Crystal record: In6GaAlP8 (R3m)

The starting structure is that of InP (F-43m), with 1/8 of the In replaced by Ga and 1/8 of the In replaced by Al in one ordered arrangement.

Our DFT code relaxed the cell in r2SCAN, with our DFT code's soft PAW datasets, plane waves to 500 eV, Gaussian smearing of 0.02 eV. That geometry also served for the hybrid HSE06 (our DFT code).

Computing times, on virtual CPUs of a shared AMD EPYC server
Method | k-points | One run
r2SCAN (our DFT code) | 8×8×8 | 2.3 min on 4 CPUs
r2SCAN+rVV10 (our DFT code) | 8×8×8 | 1.9 min on 2 CPUs
HSE06 (our DFT code) | 4×4×4 | 85 s on 4 CPUs
HISS+SOC (our DFT code) | 4×4×4 | 3.7 min on 16 CPUs
One run is the wall time to compute the 16-atom cell from scratch, at fixed geometry with those k-points, plus any analysis of its bands, orbitals and charges, which differs between methods.

The formation energy's elemental references include orthorhombic P. For the thermal conductivity, force constants were fitted to randomly displaced supercells, with k-meshes of their own, for the phonons' Boltzmann equation with three-phonon, four-phonon and isotope scattering. The crystal is perfect, ordered and at its 0 K volume, and conduction and scattering by electrons are left out. With r2SCAN or PBEsol, half of about 90 measured crystals came within a fifth and nine in ten within a factor of 2, not counting the softest and most anharmonic, for which no value is given. A random alloy can conduct several times less than an ordered one, and tens of times less if its masses differ widely. A learned potential lacks long-range dipole forces, and is typically 10 to 25% from DFT.

data_In6GaAlP8
_symmetry_space_group_name_H-M 'R3m'
_symmetry_Int_Tables_number 160
_cell_length_a 4.097
_cell_length_b 4.097
_cell_length_c 80.493
_cell_angle_alpha 90
_cell_angle_beta 90
_cell_angle_gamma 120
loop_
_atom_site_label
_atom_site_fract_x
_atom_site_fract_y
_atom_site_fract_z
Al1 0 0 0.5011
P1 0 0 0.9671
P2 0 0 0.5908
P3 0 0 0.2194
P4 0 0 0.843
P5 0 0 0.4718
P6 0 0 0.0957
P7 0 0 0.7195
P8 0 0 0.3433
Ga1 0 0 0.2487
In1 0 0 0.9988
In2 0 0 0.6226
In3 0 0 0.8749
In4 0 0 0.1273
In5 0 0 0.7512
In6 0 0 0.375

Method | Band gap (eV) | Formation energy (eV/atom) | Volume per atom (Å³) | Mean lattice thermal conductivity at 300 K (W/(m K))
r2SCAN | 1.02 | −0.415 | 24.38 | 30.1
HSE06 | 1.45 | n/a | n/a | n/a

In r2SCAN the gap is direct; the valence edge is mainly P p; the conduction edge is mainly Ga s and P s. Local-orbital LDA in the program CP2K disagrees on the band gap, giving 0.43 eV. The machine-learned potential PET-OMAD-S disagrees on the formation energy, giving −0.253 eV/atom.

At 0 K, r2SCAN finds no imaginary vibration at the zone centre.